Trigonal AsScSeTe2 from first principles

This crystal was modelled from BiSbSeTe2 (R3m; itself made from Bi2Te3 by substitution) by replacing Bi by As, then replacing Sb by Sc.

Method
The geometry is from PBE+D3(BJ) (VASP, 450 eV cutoff) under symmetry constraints. Single-point runs followed with G0W0@PBE (VASP). Values from the machine-learned potential PET-OMAD-S+D3(BJ) follow a separate relaxation.

Computing times, on virtual CPUs of a shared server
Method | k-points | One run
PBE+D3(BJ) (VASP) | 7×7×7 | 64 s on 1 CPU
r2SCAN+rVV10 (VASP) | 7×7×7 | 3.4 min on 2 CPUs
r2SCAN0 (VASP) | 4×4×4 | 7.4 min on 2 CPUs
G0W0@PBE (VASP) | 3×3×3 | 9.5 min on 4 CPUs
PET-OMAD-S+D3(BJ) | n/a | under 1 s on 1 CPU
One run is the wall time to compute the 5-atom cell from scratch, at fixed geometry with those k-points, plus any analysis of its bands, orbitals and charges, which differs between methods.

The G0W0@PBE k-mesh misses a band edge, which was reached by a step of 0.53 eV along the PBE+D3(BJ) bands. Spin-orbit coupling is left out of the properties listed below, though the crystal holds Te.

Structure
data_AsScSeTe2
_symmetry_space_group_name_H-M 'R3m'
_symmetry_Int_Tables_number 160
_cell_length_a 3.957
_cell_length_b 3.957
_cell_length_c 28.258
_cell_angle_alpha 90
_cell_angle_beta 90
_cell_angle_gamma 120
loop_
_atom_site_label
_atom_site_fract_x
_atom_site_fract_y
_atom_site_fract_z
Se1 0 0 0.0047
Sc1 0 0 0.3919
Te1 0 0 0.7861
Te2 0 0 0.2144
As1 0 0 0.603

Sc has 3 Se at 2.75 and 3 Te at 2.86 Å.

Properties
Property | PBE+D3(BJ) | G0W0@PBE | PET-OMAD-S+D3(BJ)
Band gap (eV) | 0.22 | 0.46 | n/a
Formation energy (eV/atom) | −0.727 | n/a | −0.725
Volume per atom (Å³) | 25.55 | n/a | 24.20
Bulk modulus (GPa) | 52 | n/a | 60
Shear modulus (GPa) | 34 | n/a | 35
Highest TO phonon at Γ (cm⁻¹) | 255 | n/a | 266

The hybrid r2SCAN0 in the program VASP disagrees on the band gap, giving 0.92 eV.

Stability
At 0 K, PBE+D3(BJ) finds no imaginary vibration at the zone centre.